Zr3WCo2Si3 (Amm2)

This crystal was built from Zr3WRu2Si3 (Amm2; itself made from ZrRuSi by substitution) by replacing Ru by Co.

Method
GPAW relaxed the cell in PBE, with GPAW's PBE PAW data sets, plane waves to 650 eV, Gaussian smearing of 0.1 eV. A copy was also relaxed with the machine-learned potential MACE-MPA-0.

Computing times, on virtual CPUs of a shared server
Method | k-points | One run
PBE (GPAW) | 9×5×5 | 2.2 min on 4 CPUs
rSCAN (Quantum ESPRESSO) | 9×5×5 | not given
MACE-MPA-0 | n/a | under 1 s on 1 CPU
One run is the wall time to compute the 9-atom cell from scratch, at fixed geometry with those k-points, plus any analysis of its bands, orbitals and charges, which differs between methods.

The density of states is a broadened average over interpolated bands, and can be 20% or more from the value at the Fermi level itself. The properties listed below are for a state with no moment on Co.

Structure
Orthorhombic, Amm2 (No. 38), with a = 3.659 Å, b = 11.255 Å, c = 6.795 Å
Si 2b (1/2, 0, 0.976), 4d (0, 0.3290, 0.006)
Zr 2b (1/2, 0, 0.589), 4e (1/2, 0.2052, 0.215)
Co 4d (0, 0.3786, 0.378)
W 2a (0, 0, 0.238)

Properties
Formation energy (eV/atom): PBE gives −0.743, MACE-MPA-0 gives −0.734
Volume per atom (Å³): PBE gives 15.55, MACE-MPA-0 gives 15.50
Bulk modulus (GPa): MACE-MPA-0 gives 191
Density of states within 0.4 eV of E_F (states/eV per atom): PBE gives 0.57

It has no band gap in PBE, and the states at the Fermi level are mainly Co d and Zr d.

Stability
At 0 K, MACE-MPA-0 finds no imaginary vibration in a supercell of 72 atoms.